Relaxed structures: Pd6Ag2B

In Pd6Ag2B, every Pd atom was replaced by Li, Zn or Pt. Each began in the structure of Pd6Ag2B, and the atoms and the lattice relaxed within its symmetry.

Pd6Ag2B (Fm-3m), relaxed in optB86b-vdW (VASP):
{"group": "Fm-3m", "cell": {"a": 8.085}, "sites": [["Ag", "8c", 0.25, 0.25, 0.25], ["B", "4a", 0, 0, 0], ["Pd", "24e", 0, 0, 0.2558]]}

Pd6Ag2B (Fm-3m), relaxed in BEEF-vdW (VASP):
{"group": "Fm-3m", "cell": {"a": 8.237}, "sites": [["Ag", "8c", 0.25, 0.25, 0.25], ["B", "4a", 0, 0, 0], ["Pd", "24e", 0, 0, 0.254]]}

Li6Ag2B (Fm-3m), unstable to distortion according to a learned potential, relaxed in PBEsol (our DFT code):
{"group": "Fm-3m", "cell": {"a": 8.17}, "sites": [["Ag", "8c", 0.25, 0.25, 0.25], ["B", "4a", 0, 0, 0], ["Li", "24e", 0, 0, 0.2591]]}

Li6Ag2B (Fm-3m), unstable to distortion according to a learned potential, relaxed in optB86b-vdW (VASP):
{"group": "Fm-3m", "cell": {"a": 8.234}, "sites": [["Ag", "8c", 0.25, 0.25, 0.25], ["B", "4a", 0, 0, 0], ["Li", "24e", 0, 0, 0.2593]]}

Li6Ag2B (Fm-3m), unstable to distortion according to a learned potential, relaxed in BEEF-vdW (VASP):
{"group": "Fm-3m", "cell": {"a": 8.317}, "sites": [["Ag", "8c", 0.25, 0.25, 0.25], ["B", "4a", 0, 0, 0], ["Li", "24e", 0, 0, 0.2582]]}

Zn6Ag2B (Fm-3m), unstable to distortion according to a learned potential, relaxed in PBEsol (our DFT code) (doubtful: two programs disagree under PBEsol):
{"group": "Fm-3m", "cell": {"a": 7.999}, "sites": [["Ag", "8c", 0.25, 0.25, 0.25], ["B", "4a", 0, 0, 0], ["Zn", "24e", 0, 0, 0.2641]]}

Zn6Ag2B (Fm-3m), unstable to distortion according to a learned potential, relaxed in optB86b-vdW (VASP):
{"group": "Fm-3m", "cell": {"a": 8.092}, "sites": [["Ag", "8c", 0.25, 0.25, 0.25], ["B", "4a", 0, 0, 0], ["Zn", "24e", 0, 0, 0.2642]]}

Zn6Ag2B (Fm-3m), unstable to distortion according to a learned potential, relaxed in BEEF-vdW (VASP):
{"group": "Fm-3m", "cell": {"a": 8.259}, "sites": [["Ag", "8c", 0.25, 0.25, 0.25], ["B", "4a", 0, 0, 0], ["Zn", "24e", 0, 0, 0.2629]]}

Pt6Ag2B (Fm-3m), relaxed in PBEsol (our DFT code):
{"group": "Fm-3m", "cell": {"a": 8.08}, "sites": [["Ag", "8c", 0.25, 0.25, 0.25], ["B", "4a", 0, 0, 0], ["Pt", "24e", 0, 0, 0.2584]]}

Pt6Ag2B (Fm-3m), relaxed in optB86b-vdW (VASP):
{"group": "Fm-3m", "cell": {"a": 8.145}, "sites": [["Ag", "8c", 0.25, 0.25, 0.25], ["B", "4a", 0, 0, 0], ["Pt", "24e", 0, 0, 0.2584]]}

Pt6Ag2B (Fm-3m), relaxed in BEEF-vdW (VASP):
{"group": "Fm-3m", "cell": {"a": 8.253}, "sites": [["Ag", "8c", 0.25, 0.25, 0.25], ["B", "4a", 0, 0, 0], ["Pt", "24e", 0, 0, 0.2572]]}

Li6Ag2B (Fm-3m), held on the lattice of Pd6Ag2B, relaxed in r2SCAN (our DFT code):
{"group": "Fm-3m", "cell": {"a": 8.093}, "sites": [["Ag", "8c", 0.25, 0.25, 0.25], ["B", "4a", 0, 0, 0], ["Li", "24e", 0, 0, 0.26]]}

Li6Ag2B (Fm-3m), held on the lattice of Pd6Ag2B, relaxed in PBEsol (our DFT code):
{"group": "Fm-3m", "cell": {"a": 8.02}, "sites": [["Ag", "8c", 0.25, 0.25, 0.25], ["B", "4a", 0, 0, 0], ["Li", "24e", 0, 0, 0.2608]]}

Li6Ag2B (Fm-3m), held on the lattice of Pd6Ag2B, relaxed in optB86b-vdW (VASP):
{"group": "Fm-3m", "cell": {"a": 8.085}, "sites": [["Ag", "8c", 0.25, 0.25, 0.25], ["B", "4a", 0, 0, 0], ["Li", "24e", 0, 0, 0.2609]]}

Li6Ag2B (Fm-3m), held on the lattice of Pd6Ag2B, relaxed in BEEF-vdW (VASP):
{"group": "Fm-3m", "cell": {"a": 8.237}, "sites": [["Ag", "8c", 0.25, 0.25, 0.25], ["B", "4a", 0, 0, 0], ["Li", "24e", 0, 0, 0.259]]}
